Relaxed structures: Cs2NaAlCl6

In Cs2NaAlCl6, every Al atom was replaced by As or In. Each began in the structure of Cs2NaAlCl6, and the atoms and the lattice relaxed within its symmetry.

Cs2NaAlCl6 (Fm-3m), relaxed in r2SCAN (VASP):
{"group": "Fm-3m", "cell": {"a": 10.268}, "sites": [["Al", "4b", 0, 0, 0.5], ["Cl", "24e", 0, 0, 0.2718], ["Cs", "8c", 0.25, 0.25, 0.25], ["Na", "4a", 0, 0, 0]]}

Cs2NaAlCl6 (Fm-3m), relaxed in AM05 (Quantum ESPRESSO):
{"group": "Fm-3m", "cell": {"a": 10.373}, "sites": [["Al", "4b", 0, 0, 0.5], ["Cl", "24e", 0, 0, 0.2739], ["Cs", "8c", 0.25, 0.25, 0.25], ["Na", "4a", 0, 0, 0]]}

Cs2NaAlCl6 (Fm-3m), relaxed in PBEsol+D3(BJ) (SIESTA):
{"group": "Fm-3m", "cell": {"a": 10.039}, "sites": [["Al", "4b", 0, 0, 0.5], ["Cl", "24e", 0, 0, 0.2677], ["Cs", "8c", 0.25, 0.25, 0.25], ["Na", "4a", 0, 0, 0]]}

Cs2NaAsCl6 (Fm-3m), relaxed in r2SCAN (VASP):
{"group": "Fm-3m", "cell": {"a": 10.508}, "sites": [["As", "4b", 0, 0, 0.5], ["Cl", "24e", 0, 0, 0.262], ["Cs", "8c", 0.25, 0.25, 0.25], ["Na", "4a", 0, 0, 0]]}

Cs2NaAsCl6 (Fm-3m), relaxed in PBEsol (GPAW):
{"group": "Fm-3m", "cell": {"a": 10.436}, "sites": [["As", "4b", 0, 0, 0.5], ["Cl", "24e", 0, 0, 0.262], ["Cs", "8c", 0.25, 0.25, 0.25], ["Na", "4a", 0, 0, 0]]}

Cs2NaAsCl6 (Fm-3m), relaxed in AM05 (Quantum ESPRESSO):
{"group": "Fm-3m", "cell": {"a": 10.619}, "sites": [["As", "4b", 0, 0, 0.5], ["Cl", "24e", 0, 0, 0.2648], ["Cs", "8c", 0.25, 0.25, 0.25], ["Na", "4a", 0, 0, 0]]}
